Crystal record: Mo6MgCd (Pm-3)

This crystal was built from Mo3Zn (Pm-3n) by replacing Zn by Mg, then making a 1 + 1 superlattice of Mg and Cd (001) planes.

Structure relaxed by r2SCAN in our DFT code. Relaxed separately: the hybrid HSE06 (our DFT code), PBEsol (our DFT code) and the machine-learned potential PET-OMat-S.

Computing times, on virtual CPUs of a shared AMD EPYC server
Method | k-points | One run
r2SCAN (our DFT code) | 7×7×7 | 27 s on 1 CPU
r2SCAN (VASP) | 7×7×7 | not given
PBEsol (our DFT code) | 7×7×7 | 16 s on 1 CPU
OFR2 (VASP) | 7×7×7 | not given
r2SCAN+D3(BJ)-ATM+SOC (our DFT code) | 7×7×7 | 50 s on 1 CPU
HSE06 (our DFT code) | 7×7×7 | 36 s on 8 CPUs
PET-OMat-S | n/a | 2.1 s on 1 CPU
One run is the wall time to compute the 8-atom cell from scratch, at fixed geometry with those k-points, plus any analysis of its bands, orbitals and charges, which differs between methods.

HSE06 tends to make a metal's bands too wide and its moments too large, so a GGA is often nearer to measurement. The density of states is a broadened average over interpolated bands, and can be 20% or more from the value at the Fermi level itself. A review of the runs doubts the density of states, as the average over energy may be far from the value at the Fermi level itself, and can even change the other way.

The crystal is cubic (Pm-3). Its primitive cell in extended XYZ format, in Å:
8
Lattice="5.0444 0 0 0 5.0444 0 0 0 5.0444" pbc="T T T"
Cd 0 0 0
Mg 2.522 2.522 2.522
Mo 3.732 0 2.522
Mo 1.312 0 2.522
Mo 2.522 1.312 0
Mo 2.522 3.732 0
Mo 0 2.522 3.732
Mo 0 2.522 1.312

At 0 K, PBEsol finds no imaginary vibration at the zone centre, though PET-OMat-S finds it unstable, with imaginary vibration in a supercell of 64 atoms (down to 33i cm⁻¹). In r2SCAN it is unstable against its elements.

Property | r2SCAN | HSE06 | PBEsol | PET-OMat-S
Formation energy (eV/atom) | 0.295 | 0.350 | 0.283 | 0.355
Volume per atom (Å³) | 16.04 | 15.81 | 15.74 | 16.28
Bulk modulus (GPa) | n/a | n/a | 214 | 180
Density of states within 0.4 eV of E_F (states/eV per atom) | 0.53 | 0.33 | 0.62 | n/a
Shear modulus (GPa) | n/a | n/a | 85 | 28
Debye temperature from elasticity (K) | n/a | n/a | 401 | 234

It has no band gap in r2SCAN, and the states at the Fermi level are mainly Mo d. It has none in HSE06 either.